Relaxed structures: TaNbAs2

In TaNbAs2, every Nb atom was replaced by Mo or W. Each began in the structure of TaNbAs2, and the atoms and the lattice relaxed within its symmetry.

TaNbAs2 (Imm2), relaxed in r2SCAN (VASP):
{"group": "Imm2", "cell": {"a": 3.443, "b": 3.456, "c": 11.752}, "sites": [["As", "2a", 0, 0, 0.4177], ["As", "2b", 0, 0.5, 0.1673], ["Nb", "2b", 0, 0.5, 0.7498], ["Ta", "2a", 0, 0, 0.0002]]}

TaNbAs2 (Imm2), relaxed in optPBE-vdW (VASP):
{"group": "Imm2", "cell": {"a": 3.477, "b": 3.493, "c": 11.815}, "sites": [["As", "2a", 0, 0, 0.4177], ["As", "2b", 0, 0.5, 0.1676], ["Nb", "2b", 0, 0.5, 0.7496], ["Ta", "2a", 0, 0, 0.0001]]}

TaNbAs2 (Imm2), relaxed in LDA (GPAW):
{"group": "Imm2", "cell": {"a": 3.403, "b": 3.418, "c": 11.527}, "sites": [["As", "2a", 0, 0, 0.4178], ["As", "2b", 0, 0.5, 0.1678], ["Nb", "2b", 0, 0.5, 0.7495], ["Ta", "2a", 0, 0, 0.9999]]}

TaMoAs2 (Imm2), relaxed in r2SCAN (VASP):
{"group": "Imm2", "cell": {"a": 3.376, "b": 3.43, "c": 11.598}, "sites": [["As", "2a", 0, 0, 0.4163], ["As", "2b", 0, 0.5, 0.1702], ["Mo", "2b", 0, 0.5, 0.7479], ["Ta", "2a", 0, 0, 0.0005]]}

TaMoAs2 (Imm2), relaxed in PBEsol (VASP):
{"group": "Imm2", "cell": {"a": 3.361, "b": 3.422, "c": 11.456}, "sites": [["As", "2a", 0, 0, 0.4165], ["As", "2b", 0, 0.5, 0.1704], ["Mo", "2b", 0, 0.5, 0.748], ["Ta", "2a", 0, 0, 0.0001]]}

TaMoAs2 (Imm2), relaxed in optPBE-vdW (VASP):
{"group": "Imm2", "cell": {"a": 3.411, "b": 3.47, "c": 11.674}, "sites": [["As", "2a", 0, 0, 0.4165], ["As", "2b", 0, 0.5, 0.1702], ["Mo", "2b", 0, 0.5, 0.7478], ["Ta", "2a", 0, 0, 0.0005]]}

TaMoAs2 (Imm2), relaxed in LDA (GPAW):
{"group": "Imm2", "cell": {"a": 3.337, "b": 3.395, "c": 11.385}, "sites": [["As", "2a", 0, 0, 0.4165], ["As", "2b", 0, 0.5, 0.1704], ["Mo", "2b", 0, 0.5, 0.748], ["Ta", "2a", 0, 0, 0.0001]]}

TaWAs2 (Imm2), relaxed in r2SCAN (VASP):
{"group": "Imm2", "cell": {"a": 3.388, "b": 3.432, "c": 11.534}, "sites": [["As", "2a", 0, 0, 0.4166], ["As", "2b", 0, 0.5, 0.1701], ["Ta", "2a", 0, 0, 0.9998], ["W", "2b", 0, 0.5, 0.7485]]}

TaWAs2 (Imm2), relaxed in PBEsol (VASP):
{"group": "Imm2", "cell": {"a": 3.378, "b": 3.424, "c": 11.408}, "sites": [["As", "2a", 0, 0, 0.4171], ["As", "2b", 0, 0.5, 0.1701], ["Ta", "2a", 0, 0, 0.9994], ["W", "2b", 0, 0.5, 0.7485]]}

TaWAs2 (Imm2), relaxed in optPBE-vdW (VASP):
{"group": "Imm2", "cell": {"a": 3.426, "b": 3.473, "c": 11.612}, "sites": [["As", "2a", 0, 0, 0.4169], ["As", "2b", 0, 0.5, 0.17], ["Ta", "2a", 0, 0, 0.9997], ["W", "2b", 0, 0.5, 0.7484]]}

TaWAs2 (Imm2), relaxed in LDA (GPAW):
{"group": "Imm2", "cell": {"a": 3.353, "b": 3.398, "c": 11.34}, "sites": [["As", "2a", 0, 0, 0.417], ["As", "2b", 0, 0.5, 0.17], ["Ta", "2a", 0, 0, 0.9994], ["W", "2b", 0, 0.5, 0.7485]]}

TaWAs2 (Imm2), held on the lattice of TaNbAs2, relaxed in r2SCAN (VASP):
{"group": "Imm2", "cell": {"a": 3.441, "b": 3.456, "c": 11.763}, "sites": [["As", "2a", 0, 0, 0.4162], ["As", "2b", 0, 0.5, 0.1702], ["Ta", "2a", 0, 0, 0.9998], ["W", "2b", 0, 0.5, 0.7489]]}

TaWAs2 (Imm2), held on the lattice of TaNbAs2, relaxed in PBEsol (VASP):
{"group": "Imm2", "cell": {"a": 3.427, "b": 3.443, "c": 11.611}, "sites": [["As", "2a", 0, 0, 0.4166], ["As", "2b", 0, 0.5, 0.1701], ["Ta", "2a", 0, 0, 0.9993], ["W", "2b", 0, 0.5, 0.749]]}

TaWAs2 (Imm2), held on the lattice of TaNbAs2, relaxed in optPBE-vdW (VASP):
{"group": "Imm2", "cell": {"a": 3.475, "b": 3.492, "c": 11.828}, "sites": [["As", "2a", 0, 0, 0.4165], ["As", "2b", 0, 0.5, 0.17], ["Ta", "2a", 0, 0, 0.9997], ["W", "2b", 0, 0.5, 0.7488]]}

TaWAs2 (Imm2), held on the lattice of TaNbAs2, relaxed in LDA (GPAW):
{"group": "Imm2", "cell": {"a": 3.402, "b": 3.417, "c": 11.538}, "sites": [["As", "2a", 0, 0, 0.4166], ["As", "2b", 0, 0.5, 0.1701], ["Ta", "2a", 0, 0, 0.9993], ["W", "2b", 0, 0.5, 0.749]]}
